Relaxed structures: LaNi3Cu2

In LaNi3Cu2, every Ni atom was replaced by Ir, Pt or Au. Each began in the structure of LaNi3Cu2, and the atoms and the lattice relaxed within its symmetry.

LaNi3Cu2 (P6/mmm), relaxed in SG4 (VASP):
{"group": "P6/mmm", "cell": {"a": 5.013, "c": 3.916}, "sites": [["Cu", "2c", "1/3", "2/3", 0], ["La", "1a", 0, 0, 0], ["Ni", "3g", 0, 0.5, 0.5]]}

LaNi3Cu2 (P6/mmm), relaxed in r2SCAN+rVV10 (our DFT code):
{"group": "P6/mmm", "cell": {"a": 5.026, "c": 3.913}, "sites": [["Cu", "2c", "1/3", "2/3", 0], ["La", "1a", 0, 0, 0], ["Ni", "3g", 0, 0.5, 0.5]]}

LaIr3Cu2 (P6/mmm), relaxed in PBEsol (our DFT code):
{"group": "P6/mmm", "cell": {"a": 5.299, "c": 4.038}, "sites": [["Cu", "2c", "1/3", "2/3", 0], ["Ir", "3g", 0, 0.5, 0.5], ["La", "1a", 0, 0, 0]]}

LaIr3Cu2 (P6/mmm), relaxed in SG4 (VASP):
{"group": "P6/mmm", "cell": {"a": 5.295, "c": 4.046}, "sites": [["Cu", "2c", "1/3", "2/3", 0], ["Ir", "3g", 0, 0.5, 0.5], ["La", "1a", 0, 0, 0]]}

LaIr3Cu2 (P6/mmm), relaxed in r2SCAN+rVV10 (our DFT code):
{"group": "P6/mmm", "cell": {"a": 5.319, "c": 4.039}, "sites": [["Cu", "2c", "1/3", "2/3", 0], ["Ir", "3g", 0, 0.5, 0.5], ["La", "1a", 0, 0, 0]]}

LaPt3Cu2 (P6/mmm), relaxed in SG4 (VASP):
{"group": "P6/mmm", "cell": {"a": 5.374, "c": 4.064}, "sites": [["Cu", "2c", "1/3", "2/3", 0], ["La", "1a", 0, 0, 0], ["Pt", "3g", 0, 0.5, 0.5]]}

LaPt3Cu2 (P6/mmm), relaxed in r2SCAN+rVV10 (our DFT code):
{"group": "P6/mmm", "cell": {"a": 5.405, "c": 4.059}, "sites": [["Cu", "2c", "1/3", "2/3", 0], ["La", "1a", 0, 0, 0], ["Pt", "3g", 0, 0.5, 0.5]]}

LaAu3Cu2 (P6/mmm), relaxed in PBEsol (our DFT code):
{"group": "P6/mmm", "cell": {"a": 5.507, "c": 4.186}, "sites": [["Au", "3g", 0, 0.5, 0.5], ["Cu", "2c", "1/3", "2/3", 0], ["La", "1a", 0, 0, 0]]}

LaAu3Cu2 (P6/mmm), relaxed in SG4 (VASP):
{"group": "P6/mmm", "cell": {"a": 5.487, "c": 4.205}, "sites": [["Au", "3g", 0, 0.5, 0.5], ["Cu", "2c", "1/3", "2/3", 0], ["La", "1a", 0, 0, 0]]}

LaAu3Cu2 (P6/mmm), relaxed in r2SCAN+rVV10 (our DFT code):
{"group": "P6/mmm", "cell": {"a": 5.587, "c": 4.124}, "sites": [["Au", "3g", 0, 0.5, 0.5], ["Cu", "2c", "1/3", "2/3", 0], ["La", "1a", 0, 0, 0]]}

LaPt3Cu2 (P6/mmm), held on the lattice of LaNi3Cu2, relaxed in r2SCAN (our DFT code):
{"group": "P6/mmm", "cell": {"a": 5.049, "c": 3.927}, "sites": [["Cu", "2c", "1/3", "2/3", 0], ["La", "1a", 0, 0, 0], ["Pt", "3g", 0, 0.5, 0.5]]}

LaPt3Cu2 (P6/mmm), held on the lattice of LaNi3Cu2, relaxed in PBEsol (our DFT code):
{"group": "P6/mmm", "cell": {"a": 5.01, "c": 3.908}, "sites": [["Cu", "2c", "1/3", "2/3", 0], ["La", "1a", 0, 0, 0], ["Pt", "3g", 0, 0.5, 0.5]]}

LaPt3Cu2 (P6/mmm), held on the lattice of LaNi3Cu2, relaxed in SG4 (VASP):
{"group": "P6/mmm", "cell": {"a": 5.013, "c": 3.915}, "sites": [["Cu", "2c", "1/3", "2/3", 0], ["La", "1a", 0, 0, 0], ["Pt", "3g", 0, 0.5, 0.5]]}

LaPt3Cu2 (P6/mmm), held on the lattice of LaNi3Cu2, relaxed in r2SCAN+rVV10 (our DFT code):
{"group": "P6/mmm", "cell": {"a": 5.026, "c": 3.912}, "sites": [["Cu", "2c", "1/3", "2/3", 0], ["La", "1a", 0, 0, 0], ["Pt", "3g", 0, 0.5, 0.5]]}
